Relaxed structures: Ga3P2As

One point defect at a time was put into Ga3P2As: Ga-on-As antisite (site 1 of 2); P-on-As antisite (site 2 of 2); Li interstitial. The perfect cell has 36 atoms. Its lattice was held, and the atoms relaxed.

Ga3P2As (Cm), relaxed in r2SCAN:
{"group": "Cm", "cell": {"a": 12.945, "b": 3.905, "c": 11.043, "beta": 115.22}, "sites": [["As", "2a", 0.3329, 0.5, 0.2941], ["As", "2a", 0.4997, 0, 0.1231], ["Ga", "2a", 0.0003, 0, 0.9926], ["Ga", "2a", 0.0039, 0, 0.5068], ["Ga", "2a", 0.1652, 0.5, 0.3404], ["Ga", "2a", 0.1681, 0.5, 0.8319], ["Ga", "2a", 0.3277, 0, 0.1609], ["Ga", "2a", 0.3345, 0, 0.6673], ["P", "2a", 0.0011, 0.5, 0.6276], ["P", "2a", 0.166, 0, 0.9531], ["P", "2a", 0.1674, 0, 0.4632], ["P", "2a", 0.3332, 0.5, 0.7891]]}

Ga3P2As (Cm), relaxed in r2SCAN+D3(BJ)-ATM:
{"group": "Cm", "cell": {"a": 12.899, "b": 3.891, "c": 11.004, "beta": 115.22}, "sites": [["As", "2a", 0.3329, 0.5, 0.2941], ["As", "2a", 0.4998, 0, 0.1231], ["Ga", "2a", 0.0003, 0, 0.9925], ["Ga", "2a", 0.0039, 0, 0.5069], ["Ga", "2a", 0.1652, 0.5, 0.3405], ["Ga", "2a", 0.1682, 0.5, 0.8319], ["Ga", "2a", 0.3276, 0, 0.1609], ["Ga", "2a", 0.3345, 0, 0.6673], ["P", "2a", 0.0011, 0.5, 0.6276], ["P", "2a", 0.166, 0, 0.953], ["P", "2a", 0.1673, 0, 0.4633], ["P", "2a", 0.3331, 0.5, 0.789]]}

A neutral Ga-on-As antisite (site 1 of 2) in Ga3P2As (Cm), 36-atom cell, relaxed in r2SCAN:
36
Lattice="6.4726 -5.8576 0.0007 6.4726 5.8576 0.0007 -4.7063 0 9.9903" pbc="T T T"
As 5.923 -0.011 1.218
As 5.923 3.916 1.218
As 5.894 -3.905 1.266
Ga 3.528 0.065 1.535
Ga 3.528 3.84 1.535
Ga 9.961 1.953 1.616
As 2.924 -1.895 2.928
As 9.396 -0.057 2.929
Ga 2.89 1.953 2.987
Ga 7.002 -0.011 3.414
Ga 7.002 3.916 3.414
Ga 0.549 1.953 3.468
P -0.054 -0.01 4.65
P 6.462 1.953 4.634
P 6.419 -1.943 4.65
Ga 4.111 -1.927 5.072
Ga -2.362 -0.025 5.072
Ga 4.129 1.953 5.078
P 3.526 -3.905 6.246
P 3.517 0.01 6.29
P 3.517 3.895 6.29
Ga 1.194 -3.905 6.668
Ga 1.176 0 6.671
Ga 1.176 3.905 6.671
P 0.601 -1.958 7.889
P 7.073 0.005 7.889
P 0.601 1.953 7.885
Ga -1.732 -1.959 8.312
Ga 4.741 0.006 8.312
Ga -1.733 1.953 8.274
P 4.14 -1.964 9.487
P -2.332 0.011 9.487
P 4.145 1.953 9.525
Ga 1.819 -5.832 9.915
Ga 1.819 -1.979 9.915
Ga 1.819 1.953 9.912

A neutral Ga-on-As antisite (site 1 of 2) in Ga3P2As (Cm), 36-atom cell, relaxed in PBE:
36
Lattice="6.545 -5.9238 0.0009 6.545 5.9238 0.0009 -4.7586 0 10.103" pbc="T T T"
As 5.99 -0.012 1.232
As 5.99 3.961 1.232
As 5.963 -3.949 1.28
Ga 3.563 0.067 1.547
Ga 3.563 3.882 1.547
Ga 10.071 1.975 1.629
As 2.957 -1.917 2.962
As 9.502 -0.058 2.963
Ga 2.922 1.975 3.022
Ga 7.079 -0.01 3.459
Ga 0.552 1.975 3.516
Ga 7.079 3.959 3.459
P 6.49 -1.964 4.708
P -0.055 -0.011 4.707
P 6.532 1.975 4.692
Ga 4.157 -1.949 5.135
Ga -2.388 -0.025 5.134
Ga 4.177 1.975 5.143
P 3.566 -3.949 6.318
P 3.556 0.01 6.363
P 3.556 3.939 6.363
Ga 1.21 -3.949 6.744
Ga 1.189 0 6.749
Ga 1.189 3.949 6.749
P 0.608 -1.98 7.976
P 7.153 0.006 7.976
P 0.609 1.975 7.973
Ga -1.749 -1.982 8.403
Ga 4.795 0.007 8.404
Ga -1.75 1.975 8.365
P 4.188 -1.985 9.588
P -2.357 0.01 9.587
P 4.193 1.975 9.628
Ga 1.842 -5.897 10.021
Ga 1.842 -2.001 10.021
Ga 1.843 1.975 10.02

A neutral P-on-As antisite (site 2 of 2) in Ga3P2As (Cm), 36-atom cell, relaxed in r2SCAN:
36
Lattice="6.4726 -5.8576 0.0007 6.4726 5.8576 0.0007 -4.7063 0 9.9903" pbc="T T T"
As 5.891 -3.896 1.23
P 5.891 0 1.228
As 5.891 3.896 1.23
Ga 9.958 -1.951 1.609
Ga 3.55 0 1.599
Ga 9.958 1.951 1.609
As 2.939 -1.944 2.93
As 9.384 0 2.933
As 2.939 1.944 2.93
Ga 6.982 0 3.349
Ga 7.016 -3.911 3.397
Ga 7.016 3.911 3.397
P 6.462 -1.949 4.616
P -0.019 0 4.627
P 6.462 1.949 4.616
Ga 4.142 -1.953 5.061
Ga -2.344 0 5.061
Ga 4.142 1.953 5.061
P 3.532 -3.903 6.27
P 3.533 0 6.27
P 3.532 3.903 6.27
Ga 1.189 -3.906 6.667
Ga 1.182 0 6.67
Ga 1.189 3.906 6.667
P 0.594 -1.951 7.895
P 7.076 0 7.888
P 0.594 1.951 7.895
Ga -1.748 -1.956 8.315
Ga 4.734 0 8.315
Ga -1.748 1.956 8.315
P 4.122 -1.945 9.53
P -2.321 0 9.531
P 4.122 1.945 9.53
Ga 1.788 -1.907 9.948
Ga -4.655 0 9.92
Ga 1.788 1.907 9.948

A neutral P-on-As antisite (site 2 of 2) in Ga3P2As (Cm), 36-atom cell, relaxed in PBE:
36
Lattice="6.545 -5.9238 0.0009 6.545 5.9238 0.0009 -4.7586 0 10.103" pbc="T T T"
As 5.958 -3.939 1.243
P 5.958 0 1.24
As 5.958 3.939 1.243
Ga 10.066 -1.972 1.623
Ga 3.591 0 1.612
Ga 10.066 1.972 1.623
As 2.971 -1.966 2.965
As 9.488 0 2.968
As 2.971 1.966 2.965
Ga 7.092 -3.955 3.441
Ga 7.056 0 3.388
Ga 7.092 3.955 3.441
P 6.534 -1.971 4.671
P -0.02 0 4.683
P 6.534 1.971 4.671
Ga 4.19 -1.975 5.123
Ga -2.369 0 5.123
Ga 4.19 1.975 5.123
P 3.572 -3.947 6.343
P 3.572 0 6.343
P 3.572 3.947 6.343
Ga 1.203 -3.95 6.743
Ga 1.196 0 6.747
Ga 1.203 3.95 6.743
P 0.602 -1.973 7.984
P 7.156 0 7.976
P 0.602 1.973 7.984
Ga -1.766 -1.978 8.408
Ga 4.788 0 8.408
Ga -1.766 1.978 8.408
P 4.168 -1.966 9.634
P -2.344 0 9.635
P 4.168 1.966 9.634
Ga -4.703 0 10.028
Ga 1.809 -1.926 10.057
Ga 1.809 1.926 10.057

A neutral Li interstitial in Ga3P2As (Cm), 36-atom cell, relaxed in r2SCAN:
37
Lattice="6.4726 -5.8576 0.0007 6.4726 5.8576 0.0007 -4.7063 0 9.9903" pbc="T T T"
As 5.95 0.007 1.232
As 5.95 4.003 1.232
As 5.927 -3.852 1.254
Ga 3.52 -3.852 1.622
Ga 9.975 -1.873 1.619
Ga 3.502 0.026 1.618
Li 5.35 2.005 2.542
As 2.986 -1.908 2.97
As 9.459 0.061 2.97
As 2.919 2.005 2.97
Ga 6.99 -3.852 3.443
Ga 0.615 -1.858 3.447
Ga 7.087 0.011 3.447
P 6.503 -1.905 4.67
P 0.031 0.058 4.67
P 6.516 2.005 4.671
Ga 4.185 -1.898 5.1
Ga -2.288 0.051 5.099
Ga 4.161 2.005 5.133
P 3.586 -3.852 6.294
P 3.578 0.046 6.302
P 3.578 3.965 6.302
Ga 1.258 -3.852 6.719
Ga 1.242 0.057 6.698
Ga 1.242 3.954 6.698
P 0.638 -1.897 7.896
P 7.111 0.05 7.897
P 0.645 2.005 7.904
Ga -1.695 -1.904 8.336
Ga 4.777 0.057 8.337
Ga -1.687 2.005 8.332
P 4.188 -1.9 9.532
P -2.285 0.053 9.532
P 4.186 2.005 9.541
Ga 1.867 -5.759 9.897
Ga 1.867 -1.946 9.897
Ga 1.867 2.005 9.908

A neutral Li interstitial in Ga3P2As (Cm), 36-atom cell, relaxed in PBE:
37
Lattice="6.545 -5.9238 0.0009 6.545 5.9238 0.0009 -4.7586 0 10.103" pbc="T T T"
As 6.018 0.005 1.245
As 6.018 4.051 1.245
As 5.993 -3.896 1.267
Ga 3.553 -3.896 1.636
Ga 10.084 -1.897 1.635
Ga 3.539 0.029 1.634
Li 5.412 2.028 2.572
As 3.018 -1.929 3.006
As 9.563 0.061 3.007
As 2.949 2.028 3.007
Ga 7.063 -3.896 3.488
Ga 0.618 -1.879 3.488
Ga 7.163 0.011 3.488
P 6.574 -1.926 4.728
P 0.029 0.058 4.727
P 6.585 2.028 4.724
Ga 4.233 -1.919 5.164
Ga -2.312 0.051 5.163
Ga 4.211 2.028 5.196
P 3.627 -3.896 6.368
P 3.618 0.047 6.377
P 3.618 4.009 6.377
Ga 1.273 -3.896 6.791
Ga 1.256 0.059 6.773
Ga 1.256 3.997 6.773
P 0.647 -1.918 7.981
P 7.192 0.05 7.982
P 0.655 2.028 7.992
Ga -1.712 -1.926 8.43
Ga 4.833 0.058 8.431
Ga -1.702 2.028 8.425
P 4.236 -1.922 9.637
P -2.309 0.054 9.636
P 4.232 2.028 9.646
Ga 1.893 -5.82 10
Ga 1.893 -1.971 10
Ga 1.889 2.028 10.02

A neutral Li interstitial in Ga3P2As (Cm), 36-atom cell, relaxed in r2SCAN+D3(BJ)-ATM:
37
Lattice="6.4495 -5.8367 0.0007 6.4495 5.8367 0.0007 -4.6895 0 9.9547" pbc="T T T"
As 5.906 -3.839 1.25
As 5.928 0.006 1.228
As 5.928 3.99 1.228
Ga 3.509 -3.839 1.616
Ga 9.941 -1.867 1.613
Ga 3.491 0.026 1.613
Li 5.33 1.998 2.532
As 2.975 -1.901 2.96
As 9.425 0.061 2.961
As 2.907 1.998 2.961
Ga 6.963 -3.839 3.432
Ga 0.611 -1.852 3.436
Ga 7.06 0.011 3.436
P 6.481 -1.898 4.653
P 0.031 0.058 4.653
P 6.495 1.998 4.654
Ga 4.17 -1.891 5.081
Ga -2.28 0.051 5.08
Ga 4.148 1.998 5.113
P 3.573 -3.839 6.271
P 3.565 0.046 6.279
P 3.565 3.95 6.279
Ga 1.254 -3.839 6.695
Ga 1.238 0.057 6.674
Ga 1.238 3.939 6.674
P 0.636 -1.89 7.868
P 7.085 0.05 7.868
P 0.643 1.998 7.876
Ga -1.689 -1.897 8.308
Ga 4.76 0.057 8.309
Ga -1.681 1.998 8.303
P 4.173 -1.894 9.498
P -2.276 0.053 9.497
P 4.171 1.998 9.507
Ga 1.86 -5.738 9.86
Ga 1.86 -1.939 9.86
Ga 1.859 1.998 9.873
